Relaxed structures: MgHgZn2Te4

In MgHgZn2Te4, one Zn atom in 8 (site 2 of 2) was replaced by Al or In. All runs used one cell of 32 atoms, in which the atoms and the lattice relaxed.

MgHgZn2Te4 (R3m), relaxed in r2SCAN (VASP):
{"group": "R3m", "cell": {"a": 4.455, "c": 44.001}, "sites": [["Hg", "3a", 0, 0, 0.3718], ["Mg", "3a", 0, 0, 0.1275], ["Te", "3a", 0, 0, 0.0641], ["Te", "3a", 0, 0, 0.3078], ["Te", "3a", 0, 0, 0.5624], ["Te", "3a", 0, 0, 0.8168], ["Zn", "3a", 0, 0, 0.6227], ["Zn", "3a", 0, 0, 0.877]]}

Al substituting for Zn (site 2 of 2) in MgHgZn2Te4 (R3m), 1 in 8, relaxed in r2SCAN (VASP):
{"group": "R3m", "cell": {"a": 8.982, "c": 43.931}, "sites": [["Al", "3a", 0, 0, 0.8773], ["Hg", "3a", 0, 0, 0.128], ["Hg", "9b", 0.1679, 0.3358, 0.4597], ["Mg", "3a", 0, 0, 0.3727], ["Mg", "9b", 0.1668, 0.3335, 0.7057], ["Te", "3a", 0, 0, 0.1924], ["Te", "3a", 0, 0, 0.4364], ["Te", "3a", 0, 0, 0.6837], ["Te", "3a", 0, 0, 0.9379], ["Te", "9b", 0.0001, 0.5, 0.6834], ["Te", "9b", 0.1668, 0.3335, 0.5256], ["Te", "9b", 0.167, 0.334, 0.2715], ["Te", "9b", 0.1679, 0.3357, 0.7692], ["Zn", "3a", 0, 0, 0.6232], ["Zn", "9b", 0.0047, 0.5023, 0.8781], ["Zn", "9b", 0.169, 0.3381, 0.9563]]}

Al substituting for Zn (site 2 of 2) in MgHgZn2Te4 (R3m), 1 in 8, relaxed in PBEsol (VASP):
{"group": "R3m", "cell": {"a": 8.922, "c": 43.647}, "sites": [["Al", "3a", 0, 0, 0.3772], ["Hg", "3a", 0, 0, 0.628], ["Hg", "9b", 0.1678, 0.3357, 0.96], ["Mg", "3a", 0, 0, 0.8729], ["Mg", "9b", 0.1668, 0.3336, 0.2058], ["Te", "3a", 0, 0, 0.1833], ["Te", "3a", 0, 0, 0.4381], ["Te", "3a", 0, 0, 0.6923], ["Te", "3a", 0, 0, 0.937], ["Te", "9b", 0.0019, 0.5009, 0.6922], ["Te", "9b", 0.1667, 0.3334, 0.5164], ["Te", "9b", 0.1671, 0.3342, 0.7714], ["Te", "9b", 0.1677, 0.3354, 0.2697], ["Zn", "3a", 0, 0, 0.1229], ["Zn", "9b", 0.0047, 0.5023, 0.378], ["Zn", "9b", 0.169, 0.3379, 0.4559]]}

In substituting for Zn (site 2 of 2) in MgHgZn2Te4 (R3m), 1 in 8, relaxed in r2SCAN (VASP):
{"group": "R3m", "cell": {"a": 9.019, "c": 44.071}, "sites": [["Hg", "3a", 0, 0, 0.1288], ["Hg", "9b", 0.0024, 0.5012, 0.1256], ["In", "3a", 0, 0, 0.8752], ["Mg", "3a", 0, 0, 0.3714], ["Mg", "9b", 0.0001, 0.5001, 0.3728], ["Te", "3a", 0, 0, 0.1931], ["Te", "3a", 0, 0, 0.4343], ["Te", "3a", 0, 0, 0.684], ["Te", "3a", 0, 0, 0.9407], ["Te", "9b", 0.0007, 0.5004, 0.6839], ["Te", "9b", 0.0232, 0.5116, 0.1905], ["Te", "9b", 0.1669, 0.3338, 0.2718], ["Te", "9b", 0.1678, 0.3356, 0.7697], ["Zn", "3a", 0, 0, 0.6235], ["Zn", "9b", 0.0017, 0.5009, 0.8784], ["Zn", "9b", 0.168, 0.3361, 0.957]]}

In substituting for Zn (site 2 of 2) in MgHgZn2Te4 (R3m), 1 in 8, relaxed in PBEsol (VASP):
{"group": "R3m", "cell": {"a": 8.955, "c": 43.796}, "sites": [["Hg", "3a", 0, 0, 0.6287], ["Hg", "9b", 0.0022, 0.5011, 0.6259], ["In", "3a", 0, 0, 0.3755], ["Mg", "3a", 0, 0, 0.8717], ["Mg", "9b", 0.0004, 0.5002, 0.8729], ["Te", "3a", 0, 0, 0.1835], ["Te", "3a", 0, 0, 0.4408], ["Te", "3a", 0, 0, 0.6928], ["Te", "3a", 0, 0, 0.9349], ["Te", "9b", 0.0009, 0.5004, 0.1836], ["Te", "9b", 0.0228, 0.5114, 0.6906], ["Te", "9b", 0.1669, 0.3338, 0.7717], ["Te", "9b", 0.1677, 0.3354, 0.2701], ["Zn", "3a", 0, 0, 0.123], ["Zn", "9b", 0.003, 0.5015, 0.3782], ["Zn", "9b", 0.1684, 0.3368, 0.4566]]}
